Computed properties of MgCr3VSe8 (R3m)

MgCr3VSe8 was modelled from MgCr3VS8 (R3m) by replacing S by Se.

How was it computed?
VASP relaxed the cell in r2SCAN, with PBE PAW potentials (Mg, V_sv, Cr, Se), a 500 eV cutoff, Gaussian smearing of 0.1 eV. That geometry also served for the hybrid HSE06 (VASP). A copy was also relaxed with PBEsol (VASP).

Computing times, on virtual CPUs of a shared Intel Xeon server
Method | k-points | One run
r2SCAN (VASP) | 6×6×6 | not given
r2SCAN (GPAW) | 6×6×6 | 19 min on 8 CPUs
PBEsol (VASP) | 6×6×6 | not given
HSE06 (VASP) | 3×3×3 | not given
One run is the wall time to compute the 13-atom cell from scratch, at fixed geometry with those k-points, plus any analysis of its bands, orbitals and charges, which differs between methods.

The spins were started parallel, and another order may lie lower.

Where are the atoms?
The crystal is trigonal (R3m). Its primitive cell in fractional coordinates:
a, b, c = 7.297, 7.297, 7.297 Å; α, β, γ = 61.48°, 61.48°, 61.48°
Mg 0.0026 0.0026 0.0026
Se 0.3773 0.3773 0.3773
Se 0.8621 0.8621 0.8621
Se 0.8544 0.4137 0.8544
Se 0.8544 0.8544 0.4137
Se 0.4137 0.8544 0.8544
Se 0.3744 0.8647 0.3744
Se 0.3744 0.3744 0.8647
Se 0.8647 0.3744 0.3744
V 0.5997 0.5997 0.5997
Cr 0.6178 0.1344 0.6178
Cr 0.6178 0.6178 0.1344
Cr 0.1344 0.6178 0.6178

What does the calculation predict?
Band gap (eV): r2SCAN gives 0.24, HSE06 gives 0.00, PBEsol gives 0.30
Formation energy (eV/atom): r2SCAN gives −0.882, PBEsol gives −0.613
Spin moment per atom (μB): r2SCAN gives 0.69, HSE06 gives 0.69, PBEsol gives 0.69
Volume per atom (Å³): r2SCAN gives 21.84, PBEsol gives 20.78

The r2SCAN gap is so narrow that the bands may be crossed or inverted. PBEsol+DMFT in the program w2dynamics has no result, as its self-consistent loop didn't settle.

What is known of its stability?
At 0 K, the machine-learned potential PET-OMat-S finds no imaginary vibration at the zone centre.